Relaxed structures: La2NiCuSi4

Biaxial strain was applied to La2NiCuSi4 in the (001) plane. Positive strain is tensile. Indices refer to the conventional cell of the ordered crystal (Amm2). The atoms and the rest of the lattice relaxed, so that the only stress is the imposed one.

La2NiCuSi4 (Amm2), relaxed in PBEsol (VASP):
{"group": "Amm2", "cell": {"a": 4.082, "b": 4.193, "c": 16.645}, "sites": [["Cu", "2b", 0.5, 0, 0.4308], ["La", "2a", 0, 0, 0.9999], ["La", "2b", 0.5, 0, 0.2127], ["Ni", "2a", 0, 0, 0.7911], ["Si", "2a", 0, 0, 0.3546], ["Si", "2a", 0, 0, 0.6508], ["Si", "2b", 0.5, 0, 0.5722], ["Si", "2b", 0.5, 0, 0.856]]}

La2NiCuSi4 (Amm2), -2.4% biaxial strain in the (001) plane, relaxed in r2SCAN (VASP):
{"group": "Amm2", "cell": {"a": 4.003, "b": 4.148, "c": 17.159}, "sites": [["Cu", "2b", 0.5, 0, 0.4324], ["La", "2a", 0, 0, 0.0004], ["La", "2b", 0.5, 0, 0.212], ["Ni", "2a", 0, 0, 0.7898], ["Si", "2a", 0, 0, 0.3548], ["Si", "2a", 0, 0, 0.65], ["Si", "2b", 0.5, 0, 0.5725], ["Si", "2b", 0.5, 0, 0.8562]]}

La2NiCuSi4 (Amm2), -2.4% biaxial strain in the (001) plane, relaxed in PBEsol (VASP):
{"group": "Amm2", "cell": {"a": 3.984, "b": 4.093, "c": 17.014}, "sites": [["Cu", "2b", 0.5, 0, 0.4328], ["La", "2a", 0, 0, 0.0009], ["La", "2b", 0.5, 0, 0.2121], ["Ni", "2a", 0, 0, 0.7891], ["Si", "2a", 0, 0, 0.3547], ["Si", "2a", 0, 0, 0.6501], ["Si", "2b", 0.5, 0, 0.5723], ["Si", "2b", 0.5, 0, 0.8563]]}

La2NiCuSi4 (Amm2), -1.2% biaxial strain in the (001) plane, relaxed in r2SCAN (VASP):
{"group": "Amm2", "cell": {"a": 4.052, "b": 4.199, "c": 16.975}, "sites": [["Cu", "2b", 0.5, 0, 0.4316], ["La", "2a", 0, 0, 0.9999], ["La", "2b", 0.5, 0, 0.2123], ["Ni", "2a", 0, 0, 0.7907], ["Si", "2a", 0, 0, 0.3548], ["Si", "2a", 0, 0, 0.6504], ["Si", "2b", 0.5, 0, 0.5725], ["Si", "2b", 0.5, 0, 0.8561]]}

La2NiCuSi4 (Amm2), -1.2% biaxial strain in the (001) plane, relaxed in PBEsol (VASP):
{"group": "Amm2", "cell": {"a": 4.033, "b": 4.143, "c": 16.822}, "sites": [["Cu", "2b", 0.5, 0, 0.4318], ["La", "2a", 0, 0, 0.0003], ["La", "2b", 0.5, 0, 0.2124], ["Ni", "2a", 0, 0, 0.7901], ["Si", "2a", 0, 0, 0.3546], ["Si", "2a", 0, 0, 0.6505], ["Si", "2b", 0.5, 0, 0.5723], ["Si", "2b", 0.5, 0, 0.8562]]}

La2NiCuSi4 (Amm2), +1.2% biaxial strain in the (001) plane, relaxed in r2SCAN (VASP):
{"group": "Amm2", "cell": {"a": 4.151, "b": 4.301, "c": 16.648}, "sites": [["Cu", "2b", 0.5, 0, 0.4298], ["La", "2a", 0, 0, 0.9991], ["La", "2b", 0.5, 0, 0.213], ["Ni", "2a", 0, 0, 0.7923], ["Si", "2a", 0, 0, 0.3549], ["Si", "2a", 0, 0, 0.651], ["Si", "2b", 0.5, 0, 0.5724], ["Si", "2b", 0.5, 0, 0.8557]]}

La2NiCuSi4 (Amm2), +1.2% biaxial strain in the (001) plane, relaxed in PBEsol (VASP):
{"group": "Amm2", "cell": {"a": 4.131, "b": 4.244, "c": 16.479}, "sites": [["Cu", "2b", 0.5, 0, 0.4298], ["La", "2a", 0, 0, 0.9996], ["La", "2b", 0.5, 0, 0.2131], ["Ni", "2a", 0, 0, 0.7919], ["Si", "2a", 0, 0, 0.3547], ["Si", "2a", 0, 0, 0.651], ["Si", "2b", 0.5, 0, 0.5722], ["Si", "2b", 0.5, 0, 0.8559]]}

La2NiCuSi4 (Amm2), +2.4% biaxial strain in the (001) plane, relaxed in r2SCAN (VASP):
{"group": "Amm2", "cell": {"a": 4.2, "b": 4.352, "c": 16.497}, "sites": [["Cu", "2b", 0.5, 0, 0.4288], ["La", "2a", 0, 0, 0.9988], ["La", "2b", 0.5, 0, 0.2134], ["Ni", "2a", 0, 0, 0.793], ["Si", "2a", 0, 0, 0.3551], ["Si", "2a", 0, 0, 0.651], ["Si", "2b", 0.5, 0, 0.5724], ["Si", "2b", 0.5, 0, 0.8556]]}

La2NiCuSi4 (Amm2), +2.4% biaxial strain in the (001) plane, relaxed in PBEsol (VASP):
{"group": "Amm2", "cell": {"a": 4.18, "b": 4.294, "c": 16.323}, "sites": [["Cu", "2b", 0.5, 0, 0.4288], ["La", "2a", 0, 0, 0.9993], ["La", "2b", 0.5, 0, 0.2135], ["Ni", "2a", 0, 0, 0.7928], ["Si", "2a", 0, 0, 0.3548], ["Si", "2a", 0, 0, 0.651], ["Si", "2b", 0.5, 0, 0.5722], ["Si", "2b", 0.5, 0, 0.8557]]}

La2NiCuSi4 (Amm2), +2.4% biaxial strain in the (001) plane, other dimensions held, relaxed in r2SCAN (VASP):
{"group": "Amm2", "cell": {"a": 4.2, "b": 4.352, "c": 16.807}, "sites": [["Cu", "2b", 0.5, 0, 0.4295], ["La", "2a", 0, 0, 0.9985], ["La", "2b", 0.5, 0, 0.2132], ["Ni", "2a", 0, 0, 0.7928], ["Si", "2a", 0, 0, 0.355], ["Si", "2a", 0, 0, 0.6512], ["Si", "2b", 0.5, 0, 0.5725], ["Si", "2b", 0.5, 0, 0.8555]]}

La2NiCuSi4 (Amm2), +2.4% biaxial strain in the (001) plane, other dimensions held, relaxed in PBEsol (VASP):
{"group": "Amm2", "cell": {"a": 4.18, "b": 4.294, "c": 16.645}, "sites": [["Cu", "2b", 0.5, 0, 0.4296], ["La", "2a", 0, 0, 0.999], ["La", "2b", 0.5, 0, 0.2133], ["Ni", "2a", 0, 0, 0.7924], ["Si", "2a", 0, 0, 0.3547], ["Si", "2a", 0, 0, 0.6513], ["Si", "2b", 0.5, 0, 0.5722], ["Si", "2b", 0.5, 0, 0.8557]]}
